Relaxed structures: Sr4PbS5

In Sr4PbS5, every Pb atom was replaced by Ge, Cd, Sn or Ba. Each began in the structure of Sr4PbS5, and the atoms and the lattice relaxed within its symmetry.

Sr4PbS5 (I4/m), relaxed in PBEsol (GPAW):
{"group": "I4/m", "cell": {"a": 9.437, "c": 5.957}, "sites": [["Pb", "2a", 0, 0, 0], ["S", "2b", 0, 0, 0.5], ["S", "8h", 0.1003, 0.6989, 0], ["Sr", "8h", 0.1014, 0.7009, 0.5]]}

Sr4GeS5 (I4/m), unstable to distortion according to a learned potential, relaxed in PBEsol (GPAW):
{"group": "I4/m", "cell": {"a": 9.285, "c": 5.879}, "sites": [["Ge", "2a", 0, 0, 0], ["S", "2b", 0, 0, 0.5], ["S", "8h", 0.0947, 0.7118, 0], ["Sr", "8h", 0.0988, 0.7022, 0.5]]}

Sr4GeS5 (I4/m), unstable to distortion according to a learned potential, relaxed in r2SCAN (VASP):
{"group": "I4/m", "cell": {"a": 9.394, "c": 5.95}, "sites": [["Ge", "2a", 0, 0, 0], ["S", "2b", 0, 0, 0.5], ["S", "8h", 0.0948, 0.7108, 0], ["Sr", "8h", 0.0992, 0.7023, 0.5]]}

Sr4CdS5 (I4/m), relaxed in PBEsol (GPAW):
{"group": "I4/m", "cell": {"a": 9.257, "c": 5.91}, "sites": [["Cd", "2a", 0, 0, 0], ["S", "2b", 0, 0, 0.5], ["S", "8h", 0.0942, 0.7128, 0], ["Sr", "8h", 0.0977, 0.7028, 0.5]]}

Sr4CdS5 (I4/m), relaxed in r2SCAN (VASP):
{"group": "I4/m", "cell": {"a": 9.364, "c": 5.979}, "sites": [["Cd", "2a", 0, 0, 0], ["S", "2b", 0, 0, 0.5], ["S", "8h", 0.0941, 0.7123, 0], ["Sr", "8h", 0.0981, 0.7028, 0.5]]}

Sr4SnS5 (I4/m), relaxed in PBEsol (GPAW):
{"group": "I4/m", "cell": {"a": 9.402, "c": 5.931}, "sites": [["S", "2b", 0, 0, 0.5], ["S", "8h", 0.0988, 0.7021, 0], ["Sn", "2a", 0, 0, 0], ["Sr", "8h", 0.1008, 0.7013, 0.5]]}

Sr4BaS5 (I4/m), relaxed in PBEsol (GPAW):
{"group": "I4/m", "cell": {"a": 9.575, "c": 6.072}, "sites": [["Ba", "2a", 0, 0, 0], ["S", "2b", 0, 0, 0.5], ["S", "8h", 0.1038, 0.6921, 0], ["Sr", "8h", 0.1017, 0.6988, 0.5]]}

Sr4BaS5 (I4/m), relaxed in r2SCAN (VASP):
{"group": "I4/m", "cell": {"a": 9.684, "c": 6.138}, "sites": [["Ba", "2a", 0, 0, 0], ["S", "2b", 0, 0, 0.5], ["S", "8h", 0.1039, 0.6923, 0], ["Sr", "8h", 0.1015, 0.6987, 0.5]]}

Sr4CdS5 (I4/m), held on the lattice of Sr4PbS5, relaxed in HSE06 (VASP):
{"group": "I4/m", "cell": {"a": 9.535, "c": 6.021}, "sites": [["Cd", "2a", 0, 0, 0], ["S", "2b", 0, 0, 0.5], ["S", "8h", 0.0935, 0.7125, 0], ["Sr", "8h", 0.0995, 0.7036, 0.5]]}

Sr4CdS5 (I4/m), held on the lattice of Sr4PbS5, relaxed in PBEsol (GPAW):
{"group": "I4/m", "cell": {"a": 9.437, "c": 5.957}, "sites": [["Cd", "2a", 0, 0, 0], ["S", "2b", 0, 0, 0.5], ["S", "8h", 0.0937, 0.7127, 0], ["Sr", "8h", 0.0989, 0.7035, 0.5]]}

Sr4CdS5 (I4/m), held on the lattice of Sr4PbS5, relaxed in r2SCAN (VASP):
{"group": "I4/m", "cell": {"a": 9.548, "c": 6.029}, "sites": [["Cd", "2a", 0, 0, 0], ["S", "2b", 0, 0, 0.5], ["S", "8h", 0.0937, 0.7122, 0], ["Sr", "8h", 0.0991, 0.7035, 0.5]]}
